Relaxed structures: TiRuPtCu

In TiRuPtCu, every Ru atom was replaced by Mo or W. Each began in the structure of TiRuPtCu, and the atoms and the lattice relaxed within its symmetry.

TiRuPtCu (Pmmm), relaxed in r2SCAN (our DFT code):
{"group": "Pmmm", "cell": {"a": 3.498, "b": 3.876, "c": 4.065}, "sites": [["Cu", "1g", 0, 0.5, 0.5], ["Pt", "1d", 0.5, 0, 0.5], ["Ru", "1f", 0.5, 0.5, 0], ["Ti", "1a", 0, 0, 0]]}

TiRuPtCu (Pmmm), relaxed in WC (GPAW):
{"group": "Pmmm", "cell": {"a": 3.54, "b": 3.839, "c": 4.028}, "sites": [["Cu", "1g", 0, 0.5, 0.5], ["Pt", "1d", 0.5, 0, 0.5], ["Ru", "1f", 0.5, 0.5, 0], ["Ti", "1a", 0, 0, 0]]}

TiRuPtCu (Pmmm), relaxed in r2SCAN+rVV10 (VASP):
{"group": "Pmmm", "cell": {"a": 3.49, "b": 3.875, "c": 4.059}, "sites": [["Cu", "1g", 0, 0.5, 0.5], ["Pt", "1d", 0.5, 0, 0.5], ["Ru", "1f", 0.5, 0.5, 0], ["Ti", "1a", 0, 0, 0]]}

TiRuPtCu (Pmmm), relaxed in SCAN+rVV10 (VASP):
{"group": "Pmmm", "cell": {"a": 3.502, "b": 3.842, "c": 4.001}, "sites": [["Cu", "1g", 0, 0.5, 0.5], ["Pt", "1d", 0.5, 0, 0.5], ["Ru", "1f", 0.5, 0.5, 0], ["Ti", "1a", 0, 0, 0]]}

TiMoPtCu (Pmmm), relaxed in PBEsol (our DFT code):
{"group": "Pmmm", "cell": {"a": 3.687, "b": 3.862, "c": 3.966}, "sites": [["Cu", "1g", 0, 0.5, 0.5], ["Mo", "1f", 0.5, 0.5, 0], ["Pt", "1d", 0.5, 0, 0.5], ["Ti", "1a", 0, 0, 0]]}

TiMoPtCu (Pmmm), relaxed in WC (GPAW):
{"group": "Pmmm", "cell": {"a": 3.698, "b": 3.874, "c": 3.975}, "sites": [["Cu", "1g", 0, 0.5, 0.5], ["Mo", "1f", 0.5, 0.5, 0], ["Pt", "1d", 0.5, 0, 0.5], ["Ti", "1a", 0, 0, 0]]}

TiMoPtCu (Pmmm), relaxed in r2SCAN+rVV10 (VASP):
{"group": "Pmmm", "cell": {"a": 3.706, "b": 3.885, "c": 3.98}, "sites": [["Cu", "1g", 0, 0.5, 0.5], ["Mo", "1f", 0.5, 0.5, 0], ["Pt", "1d", 0.5, 0, 0.5], ["Ti", "1a", 0, 0, 0]]}

TiMoPtCu (Pmmm), relaxed in SCAN+rVV10 (VASP):
{"group": "Pmmm", "cell": {"a": 3.742, "b": 3.834, "c": 3.926}, "sites": [["Cu", "1g", 0, 0.5, 0.5], ["Mo", "1f", 0.5, 0.5, 0], ["Pt", "1d", 0.5, 0, 0.5], ["Ti", "1a", 0, 0, 0]]}

TiWPtCu (Pmmm), relaxed in PBEsol (our DFT code):
{"group": "Pmmm", "cell": {"a": 3.741, "b": 3.855, "c": 3.942}, "sites": [["Cu", "1g", 0, 0.5, 0.5], ["Pt", "1d", 0.5, 0, 0.5], ["Ti", "1a", 0, 0, 0], ["W", "1f", 0.5, 0.5, 0]]}

TiWPtCu (Pmmm), relaxed in WC (GPAW):
{"group": "Pmmm", "cell": {"a": 3.755, "b": 3.867, "c": 3.949}, "sites": [["Cu", "1g", 0, 0.5, 0.5], ["Pt", "1d", 0.5, 0, 0.5], ["Ti", "1a", 0, 0, 0], ["W", "1f", 0.5, 0.5, 0]]}

TiWPtCu (Pmmm), relaxed in r2SCAN+rVV10 (VASP):
{"group": "Pmmm", "cell": {"a": 3.751, "b": 3.867, "c": 3.955}, "sites": [["Cu", "1g", 0, 0.5, 0.5], ["Pt", "1d", 0.5, 0, 0.5], ["Ti", "1a", 0, 0, 0], ["W", "1f", 0.5, 0.5, 0]]}

TiWPtCu (Pmmm), relaxed in SCAN+rVV10 (VASP):
{"group": "Pmmm", "cell": {"a": 3.777, "b": 3.818, "c": 3.911}, "sites": [["Cu", "1g", 0, 0.5, 0.5], ["Pt", "1d", 0.5, 0, 0.5], ["Ti", "1a", 0, 0, 0], ["W", "1f", 0.5, 0.5, 0]]}
